Relaxed structures: NbN

In NbN, one Nb atom in 18 (3-fold site) was replaced by Ti, Mo or Ta. All runs used one cell of 36 atoms, in which the atoms and the lattice relaxed.

NbN (P-62m), relaxed in HSE06:
{"group": "P-62m", "cell": {"a": 5.19, "c": 2.892}, "sites": [["N", "3g", 0, 0.3911, 0.5], ["Nb", "1b", 0, 0, 0.5], ["Nb", "2c", "1/3", "2/3", 0]]}

Ti substituting for Nb (3-fold site) in NbN (P-62m), 1 in 18, relaxed in r2SCAN:
{"group": "R3m", "cell": {"a": 9.028, "c": 17.46}, "sites": [["N", "9b", 0.2031, 0.4062, 0], ["N", "9b", 0.2031, 0.4063, 0.3334], ["N", "9b", 0.2032, 0.4064, 0.1669], ["N", "9b", 0.2033, 0.4066, 0.4998], ["N", "9b", 0.2033, 0.4067, 0.8332], ["N", "9b", 0.2056, 0.4112, 0.6667], ["Nb", "3a", 0, 0, 0.1671], ["Nb", "3a", 0, 0, 0.3332], ["Nb", "3a", 0, 0, 0.5001], ["Nb", "3a", 0, 0, 0.6669], ["Nb", "3a", 0, 0, 0.8327], ["Nb", "18c", 0.0011, 0.3343, 0.7499], ["Nb", "18c", 0.0012, 0.3342, 0.5834], ["Ti", "3a", 0, 0, 0.9999]]}

Ti substituting for Nb (3-fold site) in NbN (P-62m), 1 in 18, relaxed in PBEsol:
{"group": "R3m", "cell": {"a": 8.973, "c": 17.344}, "sites": [["N", "9b", 0.2027, 0.4054, 0], ["N", "9b", 0.2027, 0.4055, 0.3333], ["N", "9b", 0.2028, 0.4056, 0.1669], ["N", "9b", 0.2029, 0.4058, 0.4998], ["N", "9b", 0.2029, 0.4059, 0.8333], ["N", "9b", 0.2052, 0.4104, 0.6667], ["Nb", "3a", 0, 0, 0.1671], ["Nb", "3a", 0, 0, 0.3332], ["Nb", "3a", 0, 0, 0.5001], ["Nb", "3a", 0, 0, 0.6668], ["Nb", "3a", 0, 0, 0.8327], ["Nb", "18c", 0.001, 0.3342, 0.7499], ["Nb", "18c", 0.0011, 0.3341, 0.5834], ["Ti", "3a", 0, 0, 0.9999]]}

Ti substituting for Nb (3-fold site) in NbN (P-62m), 1 in 18, relaxed in HSE06:
{"group": "R3m", "cell": {"a": 8.969, "c": 17.359}, "sites": [["N", "9b", 0.203, 0.4059, 0], ["N", "9b", 0.203, 0.4061, 0.3334], ["N", "9b", 0.2031, 0.4062, 0.1669], ["N", "9b", 0.2032, 0.4063, 0.4998], ["N", "9b", 0.2032, 0.4064, 0.8332], ["N", "9b", 0.2055, 0.411, 0.6667], ["Nb", "3a", 0, 0, 0.1669], ["Nb", "3a", 0, 0, 0.3332], ["Nb", "3a", 0, 0, 0.5001], ["Nb", "3a", 0, 0, 0.6669], ["Nb", "3a", 0, 0, 0.8329], ["Nb", "18c", 0.001, 0.3343, 0.75], ["Nb", "18c", 0.0011, 0.3342, 0.5834], ["Ti", "3a", 0, 0, 0.9999]]}

Mo substituting for Nb (3-fold site) in NbN (P-62m), 1 in 18, relaxed in r2SCAN:
{"group": "R3m", "cell": {"a": 9.044, "c": 17.422}, "sites": [["Mo", "3a", 0, 0, 0], ["N", "9b", 0.2029, 0.4058, 0.1667], ["N", "9b", 0.2032, 0.4063, 0.8332], ["N", "9b", 0.2032, 0.4064, 0.3333], ["N", "9b", 0.2033, 0.4065, 0], ["N", "9b", 0.2033, 0.4067, 0.5001], ["N", "9b", 0.2051, 0.4102, 0.6666], ["Nb", "3a", 0, 0, 0.1661], ["Nb", "3a", 0, 0, 0.3331], ["Nb", "3a", 0, 0, 0.5], ["Nb", "3a", 0, 0, 0.6667], ["Nb", "3a", 0, 0, 0.8341], ["Nb", "18c", 0.0001, 0.3334, 0.0833], ["Nb", "18c", 0.0004, 0.3335, 0.9167]]}

Mo substituting for Nb (3-fold site) in NbN (P-62m), 1 in 18, relaxed in PBEsol:
{"group": "R3m", "cell": {"a": 8.989, "c": 17.307}, "sites": [["Mo", "3a", 0, 0, 0.9999], ["N", "9b", 0.2026, 0.4052, 0.1667], ["N", "9b", 0.2028, 0.4056, 0.8332], ["N", "9b", 0.2029, 0.4057, 0.3333], ["N", "9b", 0.2029, 0.4059, 0], ["N", "9b", 0.2029, 0.4059, 0.5], ["N", "9b", 0.2049, 0.4098, 0.6666], ["Nb", "3a", 0, 0, 0.166], ["Nb", "3a", 0, 0, 0.3331], ["Nb", "3a", 0, 0, 0.5], ["Nb", "3a", 0, 0, 0.6667], ["Nb", "3a", 0, 0, 0.8341], ["Nb", "18c", 0.0002, 0.3334, 0.0833], ["Nb", "18c", 0.0004, 0.3335, 0.9167]]}

Mo substituting for Nb (3-fold site) in NbN (P-62m), 1 in 18, relaxed in HSE06:
{"group": "R3m", "cell": {"a": 8.982, "c": 17.325}, "sites": [["Mo", "3a", 0, 0, 0], ["N", "9b", 0.2027, 0.4053, 0.1667], ["N", "9b", 0.203, 0.4059, 0.8332], ["N", "9b", 0.203, 0.406, 0.3333], ["N", "9b", 0.2031, 0.4061, 0], ["N", "9b", 0.2032, 0.4063, 0.5001], ["N", "9b", 0.2049, 0.4098, 0.6666], ["Nb", "3a", 0, 0, 0.1661], ["Nb", "3a", 0, 0, 0.3331], ["Nb", "3a", 0, 0, 0.4999], ["Nb", "3a", 0, 0, 0.6667], ["Nb", "3a", 0, 0, 0.8341], ["Nb", "18c", 0.0001, 0.3334, 0.0833], ["Nb", "18c", 0.0003, 0.3335, 0.9167]]}

Ta substituting for Nb (3-fold site) in NbN (P-62m), 1 in 18, relaxed in r2SCAN:
{"group": "R3m", "cell": {"a": 9.05, "c": 17.454}, "sites": [["N", "9b", 0.2031, 0.4061, 0.5], ["N", "9b", 0.2031, 0.4062, 0.8333], ["N", "9b", 0.2031, 0.4063, 0.1667], ["N", "9b", 0.2032, 0.4064, 0.3333], ["N", "9b", 0.2032, 0.4064, 0], ["N", "9b", 0.2039, 0.4078, 0.6667], ["Nb", "3a", 0, 0, 0.1664], ["Nb", "3a", 0, 0, 0.3334], ["Nb", "3a", 0, 0, 0.5001], ["Nb", "3a", 0, 0, 0.6666], ["Nb", "3a", 0, 0, 0.8334], ["Nb", "18c", 0.0001, 0.3334, 0.0835], ["Nb", "18c", 0.0001, 0.3334, 0.9166], ["Ta", "3a", 0, 0, 0]]}

Ta substituting for Nb (3-fold site) in NbN (P-62m), 1 in 18, relaxed in PBEsol:
{"group": "R3m", "cell": {"a": 8.995, "c": 17.337}, "sites": [["N", "9b", 0.2027, 0.4054, 0.5], ["N", "9b", 0.2028, 0.4055, 0.8332], ["N", "9b", 0.2028, 0.4056, 0.1667], ["N", "9b", 0.2028, 0.4056, "1/3"], ["N", "9b", 0.2028, 0.4057, 0], ["N", "9b", 0.2034, 0.4067, 0.6667], ["Nb", "3a", 0, 0, 0.1665], ["Nb", "3a", 0, 0, 0.3334], ["Nb", "3a", 0, 0, 0.5], ["Nb", "3a", 0, 0, 0.6666], ["Nb", "3a", 0, 0, 0.8334], ["Nb", "18c", 0.0001, 0.3334, 0.0834], ["Nb", "18c", 0.0001, 0.3334, 0.9166], ["Ta", "3a", 0, 0, 0.9999]]}

Ta substituting for Nb (3-fold site) in NbN (P-62m), 1 in 18, relaxed in HSE06:
{"group": "R3m", "cell": {"a": 8.989, "c": 17.36}, "sites": [["N", "9b", 0.2029, 0.4058, 0.5], ["N", "9b", 0.2029, 0.4059, 0.8333], ["N", "9b", 0.203, 0.406, 0.1667], ["N", "9b", 0.203, 0.406, 0.3333], ["N", "9b", 0.203, 0.4061, 0], ["N", "9b", 0.2034, 0.4067, 0.6667], ["Nb", "3a", 0, 0, 0.1665], ["Nb", "3a", 0, 0, 0.3334], ["Nb", "3a", 0, 0, 0.5001], ["Nb", "3a", 0, 0, 0.6666], ["Nb", "3a", 0, 0, 0.8334], ["Nb", "18c", 0.0001, 0.3334, 0.0835], ["Nb", "18c", 0.0001, 0.3334, 0.9166], ["Ta", "3a", 0, 0, 0]]}
